Relaxed structures: LaPdCuSn2

Films of LaPdCuSn2 with (100) faces were cut to different thicknesses. Each has the bulk's composition, and bare surfaces. Indices refer to the conventional cell of the ordered crystal (P4/nmm). The in-plane lattice was held at the bulk's, and all atoms relaxed.

LaPdCuSn2 (P4/nmm), relaxed in PBEsol:
{"group": "P4/nmm", "origin": 2, "cell": {"a": 4.49, "c": 10.692}, "sites": [["Cu", "2a", 0.25, 0.75, 0], ["La", "2c", 0.25, 0.25, 0.7633], ["Pd", "2c", 0.25, 0.25, 0.3656], ["Sn", "2b", 0.25, 0.75, 0.5], ["Sn", "2c", 0.25, 0.25, 0.1224]]}

LaPdCuSn2 (P4/nmm), relaxed in r2SCAN+rVV10:
{"group": "P4/nmm", "origin": 2, "cell": {"a": 4.507, "c": 10.757}, "sites": [["Cu", "2a", 0.25, 0.75, 0], ["La", "2c", 0.25, 0.25, 0.763], ["Pd", "2c", 0.25, 0.25, 0.3661], ["Sn", "2b", 0.25, 0.75, 0.5], ["Sn", "2c", 0.25, 0.25, 0.1224]]}

The (100) surface of LaPdCuSn2 (P4/nmm), 4.5 Å film, relaxed in r2SCAN:
10
Lattice="4.5273 0 0 0 10.8051 0 0 0 15.2449" pbc="T T F"
Sn 2.264 9.482 6.146
Sn 0 5.311 6.314
Pd 2.264 6.799 6.546
Cu 0 10.703 6.95
La 2.264 2.743 6.964
Cu 2.264 0.102 8.295
La 0 8.062 8.281
Pd 0 4.006 8.699
Sn 2.264 5.494 8.931
Sn 0 1.323 9.098

The (100) surface of LaPdCuSn2 (P4/nmm), 4.5 Å film, relaxed in PBEsol:
10
Lattice="4.4898 0 0 0 10.6921 0 0 0 15.2449" pbc="T T F"
Sn 2.245 9.386 6.13
Sn 0 5.237 6.321
Pd 2.245 6.733 6.542
Cu 0 10.61 6.942
La 2.245 2.7 7.002
La 0 7.992 8.243
Cu 2.245 0.082 8.303
Pd 0 3.959 8.703
Sn 2.245 5.455 8.924
Sn 0 1.306 9.115

The (100) surface of LaPdCuSn2 (P4/nmm), 4.5 Å film, relaxed in r2SCAN+rVV10:
10
Lattice="4.5069 0 0 0 10.7562 0 0 0 15.2449" pbc="T T F"
Sn 2.253 9.451 6.141
Sn 0 5.285 6.316
Pd 2.253 6.775 6.548
Cu 0 10.668 6.94
La 2.253 2.719 6.96
Cu 2.253 0.088 8.305
La 0 8.037 8.285
Pd 0 3.981 8.697
Sn 2.253 5.471 8.928
Sn 0 1.305 9.104

The (100) surface of LaPdCuSn2 (P4/nmm), 6.7 Å film, relaxed in r2SCAN:
15
Lattice="4.5273 0 0 0 10.8051 0 0 0 17.4898" pbc="T T F"
Sn 0 5.357 6.289
Sn 2.264 9.516 6.444
Pd 2.264 6.825 6.595
La 2.264 2.674 6.653
Cu 0 10.705 6.683
Cu 2.264 0.044 8.745
Sn 0 1.408 8.745
Pd 0 4.009 8.745
Sn 2.264 5.341 8.745
La 0 8.174 8.745
La 2.264 2.674 10.837
Cu 0 10.705 10.807
Pd 2.264 6.825 10.894
Sn 2.264 9.516 11.045
Sn 0 5.357 11.2

The (100) surface of LaPdCuSn2 (P4/nmm), 6.7 Å film, relaxed in PBEsol:
15
Lattice="4.4898 0 0 0 10.6921 0 0 0 17.4898" pbc="T T F"
Sn 0 5.305 6.319
Sn 2.245 9.419 6.438
Pd 2.245 6.768 6.603
La 2.245 2.606 6.687
Cu 0 10.625 6.655
Cu 2.245 0.024 8.745
Sn 0 1.369 8.745
Pd 0 3.949 8.745
Sn 2.245 5.291 8.745
La 0 8.117 8.745
La 2.245 2.606 10.803
Cu 0 10.625 10.835
Pd 2.245 6.768 10.887
Sn 2.245 9.419 11.052
Sn 0 5.305 11.171

The (100) surface of LaPdCuSn2 (P4/nmm), 6.7 Å film, relaxed in r2SCAN+rVV10:
15
Lattice="4.5069 0 0 0 10.7562 0 0 0 17.4898" pbc="T T F"
Sn 0 5.327 6.291
Sn 2.253 9.474 6.447
La 2.253 2.655 6.648
Pd 2.253 6.794 6.595
Cu 0 10.666 6.687
Cu 2.253 0.039 8.745
Sn 0 1.404 8.745
Pd 0 3.995 8.745
Sn 2.253 5.321 8.745
La 0 8.134 8.745
La 2.253 2.655 10.842
Cu 0 10.666 10.803
Pd 2.253 6.794 10.894
Sn 2.253 9.474 11.043
Sn 0 5.327 11.199

The (100) surface of LaPdCuSn2 (P4/nmm), 9.0 Å film, relaxed in r2SCAN:
20
Lattice="4.5273 0 0 0 10.8051 0 0 0 19.7346" pbc="T T F"
Sn 2.264 9.604 6.201
Sn 0 5.324 6.261
Pd 2.264 6.9 6.489
La 2.264 2.636 6.774
Cu 0 10.777 6.849
Cu 2.264 0.048 8.513
La 0 8.191 8.523
Pd 0 3.991 8.724
Sn 2.264 5.446 8.679
Sn 0 1.37 9.018
Sn 2.264 9.435 10.716
Pd 2.264 6.814 11.011
Sn 0 5.359 11.055
La 2.264 2.614 11.212
Cu 0 10.757 11.222
Cu 2.264 0.028 12.886
La 0 8.169 12.961
Pd 0 3.905 13.246
Sn 0 1.201 13.533
Sn 2.264 5.481 13.474

The (100) surface of LaPdCuSn2 (P4/nmm), 9.0 Å film, relaxed in PBEsol:
20
Lattice="4.4898 0 0 0 10.6921 0 0 0 19.7346" pbc="T T F"
Sn 2.245 9.484 6.199
Sn 0 5.274 6.278
Pd 2.245 6.824 6.508
La 2.245 2.603 6.822
Cu 0 10.677 6.87
Cu 2.245 0.054 8.482
La 0 8.116 8.534
Pd 0 3.935 8.714
Sn 2.245 5.397 8.703
Sn 0 1.338 9.062
Sn 2.245 9.354 10.673
Sn 0 5.295 11.032
Pd 2.245 6.757 11.021
La 2.245 2.576 11.201
Cu 0 10.638 11.253
Cu 2.245 0.015 12.865
La 0 8.089 12.912
Pd 0 3.868 13.227
Sn 0 1.208 13.535
Sn 2.245 5.418 13.456

The (100) surface of LaPdCuSn2 (P4/nmm), 9.0 Å film, relaxed in r2SCAN+rVV10:
20
Lattice="4.5069 0 0 0 10.7562 0 0 0 19.7346" pbc="T T F"
Sn 2.253 9.557 6.207
Sn 0 5.295 6.268
Pd 2.253 6.863 6.497
La 2.253 2.617 6.772
Cu 0 10.731 6.857
Cu 2.253 0.045 8.514
La 0 8.148 8.535
Pd 0 3.97 8.729
Sn 2.253 5.417 8.686
Sn 0 1.359 9.024
Sn 2.253 9.397 10.711
Sn 0 5.339 11.049
Pd 2.253 6.786 11.006
La 2.253 2.608 11.2
Cu 0 10.711 11.221
Cu 2.253 0.026 12.877
La 0 8.14 12.963
Pd 0 3.893 13.238
Sn 0 1.199 13.527
Sn 2.253 5.461 13.466
